Relaxed structures: CdHg3S2Te2

Films of CdHg3S2Te2 with (11-20) faces were cut to different thicknesses. Each has the bulk's composition, and bare surfaces. Indices refer to the conventional cell of the ordered crystal (R3m). The in-plane lattice was held at the bulk's, and all atoms relaxed.

The (11-20) surface of CdHg3S2Te2 (R3m), 4.4 Å film, relaxed in r2SCAN:
16
Lattice="14.6806 -0.0096 0 -1.324 7.5349 0 0 0 15.1848" pbc="T T F"
Te 7.34 5.496 6.023
Te 11.502 3.306 6.09
S 3.395 7.387 6.509
S 0.868 1.569 6.56
Cd 9.914 5.356 7.136
Hg 14.035 3.485 7.211
Hg 3.252 1.705 7.329
Hg 5.799 7.445 7.295
Hg 6.461 3.678 7.889
Hg 2.59 5.473 7.856
Cd 10.576 1.589 8.049
Hg 13.373 7.253 7.974
S 0.206 5.336 8.625
S 4.057 3.619 8.676
Te 10.84 7.074 9.094
Te 8.002 1.728 9.162

The (11-20) surface of CdHg3S2Te2 (R3m), 4.4 Å film, relaxed in PBEsol:
16
Lattice="14.5722 -0.0006 0 -1.3096 7.4532 0 0 0 15.1848" pbc="T T F"
Te 7.295 5.432 6.04
Te 11.423 3.3 6.097
S 3.37 7.298 6.509
S 0.861 1.547 6.554
Cd 9.844 5.323 7.15
Hg 13.941 3.454 7.206
Hg 3.224 1.685 7.319
Hg 5.752 7.363 7.287
Hg 6.407 3.636 7.897
Hg 2.569 5.411 7.865
Cd 10.499 1.597 8.035
Hg 13.286 7.18 7.979
S 0.206 5.273 8.631
S 4.025 3.571 8.676
Te 7.95 1.705 9.144
Te 10.768 7.027 9.088

The (11-20) surface of CdHg3S2Te2 (R3m), 6.6 Å film, relaxed in r2SCAN:
24
Lattice="14.6806 -0.0096 0 -1.324 7.5349 0 0 0 17.3695" pbc="T T F"
Te 11.497 3.236 6.144
Te 7.189 5.094 6.097
S 0.838 1.566 6.542
S 3.226 7.144 6.509
Cd 9.864 5.379 6.802
Hg 5.687 7.263 6.88
Hg -0.592 3.575 7.029
Hg 3.276 1.654 7.068
Hg 0.328 0.222 8.685
Te 8.025 1.597 8.685
Cd 10.842 2.137 8.685
S 4.02 3.513 8.685
Hg 6.623 4.116 8.685
S 0.17 5.374 8.685
Hg 2.754 5.799 8.685
Te 10.862 7.165 8.685
Hg 3.276 1.654 10.301
Hg -0.592 3.575 10.341
Hg 5.687 7.263 10.489
Cd 9.864 5.379 10.568
S 0.838 1.566 10.828
S 3.226 7.144 10.861
Te 11.497 3.236 11.225
Te 7.189 5.094 11.272

The (11-20) surface of CdHg3S2Te2 (R3m), 6.6 Å film, relaxed in PBEsol:
24
Lattice="14.5722 -0.0006 0 -1.3096 7.4532 0 0 0 17.3695" pbc="T T F"
Te 7.144 5.036 6.124
Te 11.42 3.213 6.164
S 3.212 7.066 6.523
S 0.823 1.541 6.554
Cd 9.792 5.328 6.834
Hg 5.652 7.189 6.905
Hg 3.238 1.631 7.089
Hg -0.581 3.539 7.054
Hg 0.314 0.208 8.685
Te 7.981 1.593 8.685
Cd 10.765 2.148 8.685
S 3.99 3.475 8.685
Hg 6.557 4.053 8.685
S 0.183 5.324 8.685
Hg 2.748 5.745 8.685
Te 10.784 7.116 8.685
Hg 3.238 1.631 10.28
Hg -0.581 3.539 10.316
Cd 9.792 5.328 10.535
Hg 5.652 7.189 10.465
S 0.823 1.541 10.815
S 3.212 7.066 10.847
Te 11.42 3.213 11.206
Te 7.144 5.036 11.245

The (11-20) surface of CdHg3S2Te2 (R3m), 8.7 Å film, relaxed in r2SCAN:
32
Lattice="14.6806 -0.0096 0 -1.324 7.5349 0 0 0 19.5543" pbc="T T F"
Te 7.192 5.272 5.881
Te 11.531 3.256 6.032
S 3.241 7.284 6.505
S 0.885 1.62 6.608
Cd 9.819 5.304 6.86
Hg 5.729 7.313 7.054
Hg 13.992 3.518 7.253
Hg 3.293 1.689 7.415
Hg 6.437 3.876 8.152
Hg 2.658 5.55 8.164
Hg -1 7.357 8.183
Cd 10.745 1.968 8.394
Te 10.858 7.083 8.718
S 0.191 5.258 8.841
Te 7.962 1.615 8.877
S 3.996 3.548 8.891
S 0.853 1.49 10.714
Te 7.3 5.383 10.677
S 3.334 7.316 10.663
Te 11.52 3.315 10.836
Cd 10.083 5.736 11.16
Hg 7.099 0.109 11.403
Hg 3.32 1.783 11.39
Hg -0.338 3.589 11.371
Hg 2.631 5.457 12.14
Hg 13.33 7.285 12.302
Hg 6.391 3.545 12.5
Cd 10.481 1.536 12.694
S 0.223 5.387 12.946
S 3.903 3.516 13.049
Te 10.869 7.023 13.522
Te 7.854 1.504 13.673

The (11-20) surface of CdHg3S2Te2 (R3m), 8.7 Å film, relaxed in PBEsol:
32
Lattice="14.5722 -0.0006 0 -1.3096 7.4532 0 0 0 19.5543" pbc="T T F"
Te 7.156 5.176 5.937
Te 11.484 3.249 6.052
S 0.872 1.573 6.64
S 3.205 7.17 6.558
Cd 9.764 5.25 6.891
Hg 5.664 7.197 7.053
Hg 13.94 3.496 7.265
Hg 3.248 1.666 7.419
Hg 6.424 3.859 8.249
Hg 2.653 5.533 8.325
Cd 10.663 1.977 8.374
Hg -1.048 7.362 8.361
Te 10.748 7.025 8.756
Te 7.919 1.569 8.857
S 3.983 3.482 8.915
S 0.177 5.216 8.873
S 3.328 7.209 10.639
S 0.832 1.49 10.682
Te 7.264 5.295 10.697
Te 11.403 3.299 10.798
Hg 3.308 1.807 11.229
Hg -0.394 3.636 11.193
Cd 10.008 5.704 11.18
Hg 7.078 0.132 11.306
Hg 2.593 5.392 12.136
Hg 13.285 7.222 12.29
Hg 6.318 3.471 12.502
Cd 10.419 1.523 12.663
S 0.217 5.3 12.914
S 3.86 3.443 12.996
Te 10.829 6.976 13.503
Te 7.811 1.449 13.617

The (11-20) surface of CdHg3S2Te2 (R3m), 10.9 Å film, relaxed in r2SCAN:
40
Lattice="14.6806 -0.0096 0 -1.324 7.5349 0 0 0 21.7391" pbc="T T F"
Te 7.159 5.059 5.909
Te 11.577 3.227 6.013
S 3.14 7.121 6.587
S 0.83 1.579 6.676
Cd 9.824 5.259 6.724
Hg 5.624 7.137 6.836
Hg 14.043 3.568 7.209
Hg 3.254 1.63 7.299
Cd 10.779 1.981 8.411
Hg 6.537 3.948 8.41
Te 7.976 1.511 8.562
Te 10.842 7.073 8.559
Hg 0.293 0.097 8.652
Hg 2.717 5.757 8.698
S 3.991 3.489 8.82
S 0.16 5.312 8.85
Hg 7.123 0.118 10.87
S 0.844 1.477 10.87
Hg 3.397 1.965 10.87
Te 11.467 3.269 10.87
Hg -0.415 3.734 10.87
Te 7.244 5.222 10.87
Cd 10.029 5.706 10.87
S 3.262 7.188 10.87
S 3.991 3.489 12.92
S 0.16 5.312 12.889
Hg 2.717 5.757 13.041
Hg 0.293 0.097 13.087
Te 7.976 1.511 13.177
Te 10.842 7.073 13.18
Cd 10.779 1.981 13.328
Hg 6.537 3.948 13.329
Hg 3.254 1.63 14.44
Hg 14.043 3.568 14.53
Hg 5.624 7.137 14.903
Cd 9.824 5.259 15.015
S 0.83 1.579 15.063
S 3.14 7.121 15.152
Te 11.577 3.227 15.726
Te 7.159 5.059 15.83

The (11-20) surface of CdHg3S2Te2 (R3m), 10.9 Å film, relaxed in PBEsol:
40
Lattice="14.5722 -0.0006 0 -1.3096 7.4532 0 0 0 21.7391" pbc="T T F"
Te 7.121 5.005 5.958
Te 11.503 3.203 6.06
S 3.125 7.044 6.623
S 0.814 1.549 6.707
Cd 9.758 5.21 6.776
Hg 5.588 7.066 6.877
Hg 3.212 1.611 7.332
Hg -0.618 3.536 7.251
Cd 10.697 1.979 8.435
Hg 6.481 3.898 8.434
Te 7.927 1.501 8.59
Te 10.765 7.014 8.592
Hg 0.279 0.097 8.695
Hg 2.706 5.698 8.723
S 3.965 3.45 8.839
S 0.169 5.262 8.87
Hg 7.075 0.112 10.87
S 0.837 1.468 10.87
Hg 3.374 1.942 10.87
Te 11.383 3.246 10.87
Hg -0.418 3.711 10.87
Te 7.192 5.158 10.87
Cd 9.944 5.65 10.87
S 3.251 7.108 10.87
S 3.965 3.45 12.9
S 0.169 5.262 12.869
Hg 0.279 0.097 13.045
Hg 2.706 5.698 13.016
Te 7.927 1.501 13.149
Te 10.765 7.014 13.147
Cd 10.697 1.979 13.304
Hg 6.481 3.898 13.305
Hg 3.212 1.611 14.407
Hg -0.618 3.536 14.488
Hg 5.588 7.066 14.862
S 0.814 1.549 15.032
Cd 9.758 5.21 14.963
S 3.125 7.044 15.116
Te 11.503 3.203 15.679
Te 7.121 5.005 15.781
